Computed properties of In3Ga3Al4P6As4 (Cm)

This crystal was built from In3Al2P3Sb2 (R3m; itself made from InP by substitution) by replacing 50% of the In by Ga in an ordered pattern, then replacing Sb by As.

r2SCAN: meta-GGA DFT (VASP), gave the structure
HSE06: hybrid DFT (VASP), at the r2SCAN geometry
PBEsol: plane-wave DFT (VASP), relaxed for itself

Computing times, on virtual CPUs of a shared Intel Xeon server
Method | k-points | One run
r2SCAN (VASP) | 5×3×5 | 3.6 min on 6 CPUs
PBEsol (VASP) | 5×3×5 | 3.1 min on 4 CPUs
rMS-RPBEl (VASP) | 5×3×5 | 6.2 min on 4 CPUs
HSE06 (VASP) | 3×2×3 | 9.3 min on 16 CPUs
One run is the wall time to compute the 20-atom cell from scratch, at fixed geometry with those k-points, plus any analysis of its bands, orbitals and charges, which differs between methods.

The formation energy's elemental references include orthorhombic P.

Band gap (eV): r2SCAN gives 1.35, HSE06 gives 1.79, PBEsol gives 0.87
Formation energy (eV/atom): r2SCAN gives −0.511, PBEsol gives −0.349
Volume per atom (Å³): r2SCAN gives 22.85, PBEsol gives 22.74
Harmonic-mean electron mass (m_e): r2SCAN gives 0.138, PBEsol gives 0.100

In r2SCAN the gap is direct; the valence edge is mainly As p; the conduction edge is mainly Ga s and P s.

At 0 K, the machine-learned potential PET-OMat-S finds no imaginary vibration in a supercell of 40 atoms.

Monoclinic, Cm (No. 8), with a = 32.817 Å, b = 4.011 Å, c = 6.958 Å, β = 93.9°
Al 2a (0.9003, 0, 0.301), 2a (0.4014, 0, 0.801), 2a (0.1011, 0, 0.704), 2a (0.5999, 0, 0.194)
P 2a (0.2194, 0, 0.059), 2a (0.7262, 0, 0.591), 2a (0.6250, 0, 0.872), 2a (0.1195, 0, 0.373), 2a (0.0293, 0, 0.693), 2a (0.5274, 0, 0.158)
Ga 2a (0.0027, 0, 0.000), 2a (0.7988, 0, 0.605), 2a (0.6977, 0, 0.895)
In 2a (0.5039, 0, 0.499), 2a (0.2964, 0, 0.097), 2a (0.1978, 0, 0.402)
As 2a (0.9267, 0, 0.977), 2a (0.4242, 0, 0.474), 2a (0.8258, 0, 0.290), 2a (0.3265, 0, 0.765)